Relaxed structures: TiCuAl2

In TiCuAl2, every Cu atom was replaced by Co or Ag. Each began in the structure of TiCuAl2, and the atoms and the lattice relaxed within its symmetry.

TiCuAl2 (R3m), relaxed in PBE (VASP):
{"group": "R3m", "cell": {"a": 2.815, "c": 26.853}, "sites": [["Al", "3a", 0, 0, 0.2498], ["Al", "3a", 0, 0, 0.4951], ["Cu", "3a", 0, 0, 0.7526], ["Ti", "3a", 0, 0, 0.0025]]}

TiCuAl2 (R3m), relaxed in BLYP (SIESTA):
{"group": "R3m", "cell": {"a": 2.857, "c": 27.212}, "sites": [["Al", "3a", 0, 0, 0.5054], ["Al", "3a", 0, 0, 0.7499], ["Cu", "3a", 0, 0, 0.2476], ["Ti", "3a", 0, 0, 0.9971]]}

TiCoAl2 (R3m), relaxed in PBE (VASP):
{"group": "R3m", "cell": {"a": 2.872, "c": 25.075}, "sites": [["Al", "3a", 0, 0, 0.5097], ["Al", "3a", 0, 0, 0.7489], ["Co", "3a", 0, 0, 0.2518], ["Ti", "3a", 0, 0, 0.9896]]}

TiAgAl2 (R3m), relaxed in BLYP (SIESTA):
{"group": "R3m", "cell": {"a": 2.943, "c": 28.433}, "sites": [["Ag", "3a", 0, 0, 0.7513], ["Al", "3a", 0, 0, 0.2507], ["Al", "3a", 0, 0, 0.5002], ["Ti", "3a", 0, 0, 0.9979]]}

TiAgAl2 (R3m), held on the lattice of TiCuAl2, relaxed in PBE (VASP):
{"group": "R3m", "cell": {"a": 2.815, "c": 26.853}, "sites": [["Ag", "3a", 0, 0, 0.2478], ["Al", "3a", 0, 0, 0.5], ["Al", "3a", 0, 0, 0.7505], ["Ti", "3a", 0, 0, 0.0018]]}
